Relaxed structures: Ti3CN2

Films of Ti3CN2 with (10-10) faces were cut to different thicknesses. Each has the bulk's composition, and bare surfaces. Indices refer to the conventional cell of the ordered crystal (P-3m1). On the cubic axes of the simpler crystal in which C and N aren't told apart, (10-10) is of the type {211}. The in-plane lattice was held at the bulk's, and all atoms relaxed.

The (10-10) surface of Ti3CN2 (P-3m1), 5.2 Å film, relaxed in r2SCAN:
12
Lattice="3.0157 0 0 0 7.3853 0 0 0 17.3636" pbc="T T F"
N 0 4.786 6.687
Ti 0 1.299 6.759
C 1.508 0.125 7.342
Ti 1.508 3.856 7.357
Ti 0 6.156 8.07
N 0 2.462 8.279
N 1.508 4.924 9.084
Ti 1.508 1.229 9.293
Ti 0 3.529 10.006
C 0 7.26 10.022
Ti 1.508 6.086 10.604
N 1.508 2.599 10.677

The (10-10) surface of Ti3CN2 (P-3m1), 7.9 Å film, relaxed in r2SCAN:
18
Lattice="3.0157 0 0 0 7.3853 0 0 0 19.9817" pbc="T T F"
Ti 0 1.295 6.739
N 0 4.809 6.705
C 1.508 0.116 7.335
Ti 1.508 3.877 7.351
Ti 0 6.177 8.127
N 0 2.469 8.269
N 1.508 4.904 9.103
Ti 1.508 1.245 9.22
C 0 0 9.991
Ti 0 3.693 9.991
Ti 1.508 6.141 10.761
N 1.508 2.482 10.879
N 0 4.917 11.712
Ti 0 1.208 11.854
Ti 1.508 3.509 12.631
C 1.508 7.269 12.646
Ti 0 6.09 13.243
N 0 2.576 13.277

The (10-10) surface of Ti3CN2 (P-3m1), 10.5 Å film, relaxed in r2SCAN:
24
Lattice="3.0157 0 0 0 7.3853 0 0 0 22.5998" pbc="T T F"
Ti 0 1.282 6.739
N 0 4.807 6.71
C 1.508 0.112 7.336
Ti 1.508 3.867 7.336
Ti 0 6.162 8.158
N 0 2.474 8.277
N 1.508 4.907 9.106
Ti 1.508 1.236 9.211
Ti 0 3.697 9.973
C 0 7.38 9.991
Ti 1.508 6.171 10.83
N 1.508 2.498 10.875
N 0 4.888 11.725
Ti 0 1.215 11.77
C 1.508 0.005 12.609
Ti 1.508 3.689 12.626
Ti 0 6.15 13.389
N 0 2.478 13.494
N 1.508 4.911 14.323
Ti 1.508 1.224 14.442
Ti 0 3.518 15.264
C 0 7.273 15.264
N 1.508 2.579 15.89
Ti 1.508 6.104 15.861
